Relaxed structures: Sn4S3SeTe4

Shear strain was applied to Sn4S3SeTe4 between [11-20] and [1-100]. The strain is the decrease of the right angle between them, in hundredths of a radian. Indices refer to the conventional cell of the ordered crystal (P3m1). Only the atoms relaxed in the strained cells.

Sn4S3SeTe4 (P3m1), +1.8% shear strain between [11-20] and [1-100], relaxed in PBE+D3(BJ) (VASP):
12
Lattice="1.9797 3.3938 0 1.9189 -3.3587 0 0 0 -24.2506" pbc="T T T"
Te 0.026 -0.001 -24.22
Te 1.956 1.143 -21.402
Sn 1.919 -1.108 -19.521
S 3.874 0.037 -18.088
Te 1.941 -1.108 -15.222
Sn 1.982 1.143 -13.343
Se 0.032 -0.001 -11.759
S 1.95 1.142 -9.19
Sn 1.934 -1.107 -7.77
Te 3.866 0.035 -5.896
S 1.945 -1.107 -3.296
Sn 1.966 1.142 -1.861

Sn4S3SeTe4 (P3m1), +3.6% shear strain between [11-20] and [1-100], relaxed in PBE+D3(BJ) (VASP):
12
Lattice="2.0101 3.4114 0 1.8885 -3.3412 0 0 0 -24.2506" pbc="T T T"
Te 0.054 -0.004 -24.217
Te 1.946 1.162 -21.402
Sn 1.868 -1.09 -19.518
S 3.829 0.076 -18.087
Te 1.951 -1.091 -15.222
Sn 2.039 1.157 -13.344
Se 0.088 -0.007 -11.76
S 1.948 1.161 -9.191
Sn 1.91 -1.085 -7.772
Te 3.829 0.075 -5.897
S 1.943 -1.09 -3.295
Sn 1.986 1.157 -1.861

Sn4S3SeTe4 (P3m1), +5.4% shear strain between [11-20] and [1-100], relaxed in PBE+D3(BJ) (VASP):
12
Lattice="2.0404 3.4289 0 1.8581 -3.3236 0 0 0 -24.2506" pbc="T T T"
Te 0.091 -0.011 -24.215
Te 1.929 1.186 -21.4
Sn 1.808 -1.067 -19.51
S 3.773 0.126 -18.082
Te 1.968 -1.089 -15.224
Sn 2.102 1.158 -13.344
Se 0.151 -0.029 -11.761
S 1.943 1.187 -9.196
Sn 1.882 -1.05 -7.778
Te 3.787 0.128 -5.9
S 1.947 -1.073 -3.295
Sn 2.011 1.166 -1.862
